Relaxed structures: BaSrTi2O6

One point defect at a time was put into BaSrTi2O6: O vacancy (6-fold site); Ba vacancy. The perfect cell has 40 atoms. Its lattice was held, and the atoms relaxed.

A neutral O vacancy (6-fold site) in BaSrTi2O6 (I4mm), 40-atom cell, relaxed in PBE (Quantum ESPRESSO):
{"group": "Fmm2", "cell": {"a": 11.224, "b": 11.224, "c": 16.33}, "sites": [["Ba", "8c", 0, 0.2474, 0.3935], ["Ba", "8d", 0.2498, 0, 0.6435], ["O", "4a", 0, 0, 0.143], ["O", "4a", 0, 0, 0.3928], ["O", "4a", 0, 0, 0.6427], ["O", "8b", 0.25, 0.25, 0.1414], ["O", "8b", 0.25, 0.25, 0.3921], ["O", "16e", 0.1222, 0.1212, 0.7734], ["O", "16e", 0.1223, 0.1208, 0.0118], ["O", "16e", 0.1248, 0.1253, 0.2679], ["O", "16e", 0.125, 0.125, 0.5178], ["Sr", "8c", 0, 0.2496, 0.6442], ["Sr", "8d", 0.2396, 0, 0.3942], ["Ti", "4a", 0, 0, 0.0323], ["Ti", "4a", 0, 0, 0.2718], ["Ti", "4a", 0, 0, 0.5145], ["Ti", "4a", 0, 0, 0.7537], ["Ti", "8b", 0.25, 0.25, 0.0182], ["Ti", "8b", 0.25, 0.25, 0.2718]]}

A neutral Ba vacancy in BaSrTi2O6 (I4mm), 40-atom cell, spin-polarized, relaxed in PBE (Quantum ESPRESSO):
{"group": "I4mm", "cell": {"a": 7.937, "c": 16.33}, "sites": [["Ba", "2a", 0, 0, 0.6452], ["Ba", "4b", 0, 0.5, 0.3952], ["O", "8c", 0.2486, 0.2486, 0.6388], ["O", "8c", 0.2493, 0.2493, 0.3859], ["O", "8d", 0, 0.2495, 0.5163], ["O", "8d", 0, 0.2513, 0.0132], ["O", "8d", 0, 0.252, 0.7638], ["O", "8d", 0, 0.2548, 0.2659], ["Sr", "2a", 0, 0, 0.4023], ["Sr", "2a", 0, 0, 0.8981], ["Sr", "4b", 0, 0.5, 0.1494], ["Ti", "8c", 0.2445, 0.2445, 0.0285], ["Ti", "8c", 0.245, 0.245, 0.2725]]}
